Relaxed structures: Ge2Sn3SiN8

In Ge2Sn3SiN8, one Sn atom in 6 (site 2 of 3) was replaced by Al or In. All runs used one cell of 28 atoms, in which the atoms and the lattice relaxed.

Al substituting for Sn (site 2 of 3) in Ge2Sn3SiN8 (Pm), 1 in 6, spin-polarized, relaxed in PBEsol (VASP):
28
Lattice="0 -6.3667 0 8.346 0 -0.0718 -4.2336 3.1833 7.2805" pbc="T T T"
N 5.76 -3.183 -0.005
N 5.677 0 0.032
Sn 5.682 -4.763 1.17
Sn 5.682 -1.604 1.17
Sn 2.331 -4.763 1.714
Sn 2.331 -1.603 1.714
N 1.259 0 2.14
N 4.185 -4.772 2.541
N 1.396 -3.183 2.522
N 4.185 -1.595 2.541
N -1.121 -4.781 2.557
N -1.121 -1.585 2.557
Ge -0.375 -3.183 3.052
Ge -0.312 0 3.066
Si 4.417 -1.567 4.28
Si 4.417 1.567 4.28
N 5.277 0 4.704
N 5.184 -3.183 4.751
N -0.173 -3.183 4.86
N 2.829 -1.476 4.943
N 0.015 0 4.866
N 2.829 1.476 4.943
Sn 1.833 -3.183 5.319
Al 1.837 0 5.46
Ge -1.538 0 5.901
Ge -1.657 -3.183 5.962
N -1.627 -1.571 6.94
N -1.627 1.571 6.94

In substituting for Sn (site 2 of 3) in Ge2Sn3SiN8 (Pm), 1 in 6, spin-polarized, relaxed in PBEsol (VASP):
28
Lattice="0 -6.4044 0 8.5497 0 -0.0232 -4.2937 3.2022 7.2036" pbc="T T T"
N 5.452 -3.202 0.098
N 5.582 0 0.078
Sn 5.818 -4.791 1.213
Sn 5.818 -1.614 1.213
Sn 2.472 -4.806 1.743
Sn 2.472 -1.598 1.743
N -0.98 -4.795 2.272
N -0.98 -1.61 2.272
N 1.528 -3.202 2.524
N 1.5 0 2.487
N 4.324 -4.832 2.596
N 4.324 -1.573 2.596
Ge -0.287 -3.202 2.924
Ge -0.304 0 2.914
Si 4.59 -1.603 4.321
Si 4.59 1.603 4.321
N 5.449 -3.202 4.687
N -0.208 0 4.732
N 5.392 0 4.731
N -0.127 -3.202 4.756
N 3.071 -1.626 5.087
N 3.071 1.626 5.087
Sn 1.876 -3.202 5.318
In 1.831 0 5.292
Ge -1.621 -3.202 5.877
Ge -1.648 0 5.877
N -1.708 -1.605 6.881
N -1.708 1.605 6.881
